Relaxed structures from a DFT study of ZnO (P63mc) with Br on 6.25% of the O sites (2.6×10²¹ cm⁻³); periodic array of neutral dopants, at the undoped r2SCAN lattice

They can include metastable forms, forms that only their symmetry keeps from distorting, and reference structures, such as a clean host or a free molecule. Many lattices were held, and may come from another functional.

A doped cell (Zn16O15Br), relaxed in r2SCAN on the undoped crystal's lattice:
{"group": "P3m1", "cell": {"a": 6.471, "c": 10.423}, "sites": [["Br", "1c", "2/3", "1/3", 0.6736], ["O", "1b", "1/3", "2/3", 0.4458], ["O", "1b", "1/3", "2/3", 0.9343], ["O", "1c", "2/3", "1/3", 0.2007], ["O", "3d", 0.1669, 0.3338, 0.688], ["O", "3d", 0.1708, 0.3415, 0.19], ["O", "3d", 0.3228, 0.1614, 0.4312], ["O", "3d", 0.3335, 0.1667, 0.9512], ["Zn", "1b", "1/3", "2/3", 0.2582], ["Zn", "1b", "1/3", "2/3", 0.7457], ["Zn", "1c", "2/3", "1/3", 0.0092], ["Zn", "1c", "2/3", "1/3", 0.434], ["Zn", "3d", 0.165, 0.3301, 0.4983], ["Zn", "3d", 0.1718, 0.3435, 0.0039], ["Zn", "3d", 0.281, 0.1405, 0.7695], ["Zn", "3d", 0.3206, 0.1603, 0.2415]]}
